Relaxed structures: AlB3N4

In AlB3N4, every N atom was replaced by P, As or Sb. Each began in the structure of AlB3N4, and the atoms and the lattice relaxed within its symmetry.

AlB3N4 (Imm2), unstable to distortion according to a learned potential, relaxed in PBE+D3(BJ) (VASP):
{"group": "Imm2", "cell": {"a": 2.64, "b": 12.682, "c": 4.709}, "sites": [["Al", "2b", 0, 0.5, 0.0206], ["B", "2a", 0, 0, 0.0159], ["B", "4d", 0, 0.2506, 0.3189], ["N", "2a", 0, 0, 0.3062], ["N", "2b", 0, 0.5, 0.3812], ["N", "4d", 0, 0.2483, 0.6525]]}
